Relaxed structures: GaGe2SbTe5

One point defect at a time was put into GaGe2SbTe5: Sb-on-Ge antisite (site 1 of 2); F interstitial. The perfect cell has 36 atoms. Its lattice was held, and the atoms relaxed.

A neutral Sb-on-Ge antisite (site 1 of 2) in GaGe2SbTe5 (P3m1), 36-atom cell, relaxed in rVV10:
{"group": "P3m1", "cell": {"a": 8.552, "c": 17.022}, "sites": [["Ga", "1b", "1/3", "2/3", 0.3329], ["Ga", "3d", 0.329, 0.1645, 0.3295], ["Ge", "1c", "2/3", "1/3", 0.1205], ["Ge", "3d", 0.1683, 0.3366, 0.1134], ["Ge", "3d", 0.5006, 0.0011, 0.9015], ["Sb", "1a", 0, 0, 0.9008], ["Sb", "1b", "1/3", "2/3", 0.6658], ["Sb", "3d", 0.3338, 0.1669, 0.6743], ["Te", "1a", 0, 0, 0.2079], ["Te", "1a", 0, 0, 0.5705], ["Te", "1b", "1/3", "2/3", 0.0007], ["Te", "1c", "2/3", "1/3", 0.4056], ["Te", "1c", "2/3", "1/3", 0.7952], ["Te", "3d", 0.0027, 0.5013, 0.2083], ["Te", "3d", 0.1664, 0.3328, 0.4098], ["Te", "3d", 0.1706, 0.3411, 0.7927], ["Te", "3d", 0.341, 0.1705, 0.0029], ["Te", "3d", 0.5021, 0.0042, 0.5676]]}

A neutral F interstitial in GaGe2SbTe5 (P3m1), 36-atom cell, relaxed in rVV10:
{"group": "P3m1", "cell": {"a": 8.552, "c": 17.022}, "sites": [["F", "1c", "2/3", "1/3", 0.4986], ["Ga", "1c", "2/3", "1/3", 0.3871], ["Ga", "3d", 0.1553, 0.3107, 0.3122], ["Ge", "1a", 0, 0, 0.1141], ["Ge", "1b", "1/3", "2/3", 0.9047], ["Ge", "3d", 0.0092, 0.5046, 0.1046], ["Ge", "3d", 0.3396, 0.1698, 0.8989], ["Sb", "1c", "2/3", "1/3", 0.6795], ["Sb", "3d", 0.1648, 0.3296, 0.6781], ["Te", "1a", 0, 0, 0.4064], ["Te", "1a", 0, 0, 0.8009], ["Te", "1b", "1/3", "2/3", 0.1994], ["Te", "1b", "1/3", "2/3", 0.5759], ["Te", "1c", "2/3", "1/3", 0.0026], ["Te", "3d", 0.0287, 0.5143, 0.3948], ["Te", "3d", 0.1678, 0.3355, 0.0023], ["Te", "3d", 0.326, 0.163, 0.578], ["Te", "3d", 0.3284, 0.1642, 0.2052], ["Te", "3d", 0.5013, 0.0025, 0.8004]]}
